Crystal record: PdPtTe2 (Pmmm)

This crystal was built from PdPtS2 (Pmmm; itself made from PtS by substitution) by replacing S by Te.

How was it computed?
Structure relaxed by PBEsol in the program GPAW. Relaxed separately: the machine-learned potential MACE-MPA-0 and PBE (Quantum ESPRESSO).

Computing times, on virtual CPUs of a shared server
Method | k-points | One run
PBEsol (GPAW) | 9×9×5 | 3.5 min on 2 CPUs
PBE (Quantum ESPRESSO) | 9×9×5 | not given
r2SCAN+rVV10 (VASP) | 9×9×5 | not given
MACE-MPA-0 | n/a | under 1 s on 1 CPU
One run is the wall time to compute the 4-atom cell from scratch, at fixed geometry with those k-points, plus any analysis of its bands, orbitals and charges, which differs between methods.

The density of states is a broadened average over interpolated bands, and can be 20% or more from the value at the Fermi level itself. The Fermi velocity is from interpolated bands, which at times puts it 10 to 20% too low.

Where are the atoms?
The crystal is orthorhombic, Pmmm (No. 47), with a = 3.949 Å, b = 3.962 Å, c = 6.702 Å. Its sites are Te 2q (0, 0, 0.250); Pd 1g (0, 1/2, 1/2); Pt 1b (1/2, 0, 0).

What does the calculation predict?
Property | PBEsol | MACE-MPA-0 | PBE
Formation energy (eV/atom) | −0.209 | −0.338 | −0.205
Volume per atom (Å³) | 26.21 | 27.41 | 27.95
Bulk modulus (GPa) | n/a | 80 | n/a
Density of states at E_F (states/eV per atom) | 0.16 | n/a | 0.17
Shear modulus (GPa) | n/a | 15 | n/a
Debye temperature from elasticity (K) | n/a | 152 | n/a
Highest phonon at Γ (cm⁻¹) | n/a | 200 | n/a
Mean Fermi velocity (10⁵ m/s) | 5.5 | n/a | 5.3

It has no band gap in PBEsol, and the states at the Fermi level are mainly Te p, Pt d and Pd d.

What is known of its stability?
At 0 K, local-orbital PBE in the program CP2K finds no imaginary vibration at the zone centre, though MACE-MPA-0 finds a vibration that is very soft or unstable.